Relaxed structures: Co8Fe4Si3Ge

In Co8Fe4Si3Ge, every Ge atom was replaced by Al, Ga or Sn. Each began in the structure of Co8Fe4Si3Ge, and the atoms and the lattice relaxed within its symmetry.

Co8Fe4Si3Ge (Pm-3m), spin-polarized, relaxed in r2SCAN (VASP):
{"group": "Pm-3m", "cell": {"a": 5.626}, "sites": [["Co", "8g", 0.2476, 0.2476, 0.2476], ["Fe", "1a", 0, 0, 0], ["Fe", "3c", 0, 0.5, 0.5], ["Ge", "1b", 0.5, 0.5, 0.5], ["Si", "3d", 0, 0, 0.5]]}

Co8Fe4Si3Ge (Pm-3m), spin-polarized, relaxed in PBEsol (VASP):
{"group": "Pm-3m", "cell": {"a": 5.57}, "sites": [["Co", "8g", 0.2472, 0.2472, 0.2472], ["Fe", "1a", 0, 0, 0], ["Fe", "3c", 0, 0.5, 0.5], ["Ge", "1b", 0.5, 0.5, 0.5], ["Si", "3d", 0, 0, 0.5]]}

Co8Fe4Si3Ge (Pm-3m), spin-polarized, relaxed in r2SCAN-L (VASP):
{"group": "Pm-3m", "cell": {"a": 5.636}, "sites": [["Co", "8g", 0.2472, 0.2472, 0.2472], ["Fe", "1a", 0, 0, 0], ["Fe", "3c", 0, 0.5, 0.5], ["Ge", "1b", 0.5, 0.5, 0.5], ["Si", "3d", 0, 0, 0.5]]}

Co8Fe4AlSi3 (Pm-3m), spin-polarized, relaxed in r2SCAN-L (VASP):
{"group": "Pm-3m", "cell": {"a": 5.624}, "sites": [["Al", "1b", 0.5, 0.5, 0.5], ["Co", "8g", 0.247, 0.247, 0.247], ["Fe", "1a", 0, 0, 0], ["Fe", "3c", 0, 0.5, 0.5], ["Si", "3d", 0, 0, 0.5]]}

Co8Fe4GaSi3 (Pm-3m), spin-polarized, relaxed in PBEsol (VASP):
{"group": "Pm-3m", "cell": {"a": 5.571}, "sites": [["Co", "8g", 0.2465, 0.2465, 0.2465], ["Fe", "1a", 0, 0, 0], ["Fe", "3c", 0, 0.5, 0.5], ["Ga", "1b", 0.5, 0.5, 0.5], ["Si", "3d", 0, 0, 0.5]]}

Co8Fe4GaSi3 (Pm-3m), spin-polarized, relaxed in r2SCAN-L (VASP):
{"group": "Pm-3m", "cell": {"a": 5.629}, "sites": [["Co", "8g", 0.2464, 0.2464, 0.2464], ["Fe", "1a", 0, 0, 0], ["Fe", "3c", 0, 0.5, 0.5], ["Ga", "1b", 0.5, 0.5, 0.5], ["Si", "3d", 0, 0, 0.5]]}

Co8Fe4SnSi3 (Pm-3m), spin-polarized, relaxed in PBEsol (VASP):
{"group": "Pm-3m", "cell": {"a": 5.636}, "sites": [["Co", "8g", 0.2403, 0.2403, 0.2403], ["Fe", "1a", 0, 0, 0], ["Fe", "3c", 0, 0.5, 0.5], ["Si", "3d", 0, 0, 0.5], ["Sn", "1b", 0.5, 0.5, 0.5]]}

Co8Fe4SnSi3 (Pm-3m), spin-polarized, relaxed in r2SCAN-L (VASP):
{"group": "Pm-3m", "cell": {"a": 5.704}, "sites": [["Co", "8g", 0.2411, 0.2411, 0.2411], ["Fe", "1a", 0, 0, 0], ["Fe", "3c", 0, 0.5, 0.5], ["Si", "3d", 0, 0, 0.5], ["Sn", "1b", 0.5, 0.5, 0.5]]}
